Relaxed structures: Ga6PAs2Sb3

A uniaxial stress strained Ga6PAs2Sb3 along [010]. Positive strain is tensile. Indices refer to the conventional cell of the ordered crystal (Pm). The atoms and the rest of the lattice relaxed, so that the only stress is the imposed one.

Ga6PAs2Sb3 (Pm), -0.5% uniaxial strain along [010], relaxed in PBEsol (VASP):
{"group": "Pm", "cell": {"a": 7.179, "b": 4.125, "c": 10.147, "beta": 90.0}, "sites": [["As", "1b", 0.1682, 0.5, 0.9068], ["As", "1b", 0.836, 0.5, 0.5826], ["Ga", "1a", 0.0148, 0, 0.9887], ["Ga", "1a", 0.3305, 0, 0.3593], ["Ga", "1a", 0.6595, 0, 0.6518], ["Ga", "1b", 0.1738, 0.5, 0.6622], ["Ga", "1b", 0.484, 0.5, 0.9987], ["Ga", "1b", 0.8346, 0.5, 0.3415], ["P", "1a", 0.3316, 0, 0.5908], ["Sb", "1a", 0.0063, 0, 0.2484], ["Sb", "1a", 0.666, 0, 0.9106], ["Sb", "1b", 0.4946, 0.5, 0.2584]]}

Ga6PAs2Sb3 (Pm), +0.5% uniaxial strain along [010], relaxed in PBEsol (VASP):
{"group": "Pm", "cell": {"a": 7.154, "b": 4.166, "c": 10.13, "beta": 90.22}, "sites": [["As", "1b", 0.1679, 0.5, 0.093], ["As", "1b", 0.8354, 0.5, 0.417], ["Ga", "1a", 0.0154, 0, 0.0117], ["Ga", "1a", 0.3314, 0, 0.6406], ["Ga", "1a", 0.6596, 0, 0.3486], ["Ga", "1b", 0.1739, 0.5, 0.3381], ["Ga", "1b", 0.4846, 0.5, 0.0016], ["Ga", "1b", 0.8355, 0.5, 0.6585], ["P", "1a", 0.331, 0, 0.4088], ["Sb", "1a", 0.0058, 0, 0.7514], ["Sb", "1a", 0.6655, 0, 0.0892], ["Sb", "1b", 0.494, 0.5, 0.7413]]}

Ga6PAs2Sb3 (Pm), +1% uniaxial strain along [010], relaxed in PBEsol (VASP):
{"group": "Pm", "cell": {"a": 7.142, "b": 4.187, "c": 10.123, "beta": 90.34}, "sites": [["As", "1b", 0.1676, 0.5, 0.0928], ["As", "1b", 0.8351, 0.5, 0.417], ["Ga", "1a", 0.0157, 0, 0.0117], ["Ga", "1a", 0.3319, 0, 0.6408], ["Ga", "1a", 0.6596, 0, 0.3487], ["Ga", "1b", 0.1739, 0.5, 0.3381], ["Ga", "1b", 0.4849, 0.5, 0.0017], ["Ga", "1b", 0.8359, 0.5, 0.6588], ["P", "1a", 0.3307, 0, 0.4088], ["Sb", "1a", 0.0056, 0, 0.7513], ["Sb", "1a", 0.6652, 0, 0.0891], ["Sb", "1b", 0.4937, 0.5, 0.7412]]}

Ga6PAs2Sb3 (Pm), +1% uniaxial strain along [010], other dimensions held, relaxed in PBEsol (VASP):
{"group": "Pm", "cell": {"a": 7.167, "b": 4.187, "c": 10.136, "beta": 90.09}, "sites": [["As", "1b", 0.1677, 0.5, 0.0928], ["As", "1b", 0.8352, 0.5, 0.4169], ["Ga", "1a", 0.0156, 0, 0.0117], ["Ga", "1a", 0.3317, 0, 0.6409], ["Ga", "1a", 0.6597, 0, 0.3487], ["Ga", "1b", 0.1741, 0.5, 0.3382], ["Ga", "1b", 0.485, 0.5, 0.0018], ["Ga", "1b", 0.8357, 0.5, 0.6587], ["P", "1a", 0.3309, 0, 0.4089], ["Sb", "1a", 0.0053, 0, 0.7512], ["Sb", "1a", 0.6652, 0, 0.0891], ["Sb", "1b", 0.4937, 0.5, 0.7412]]}
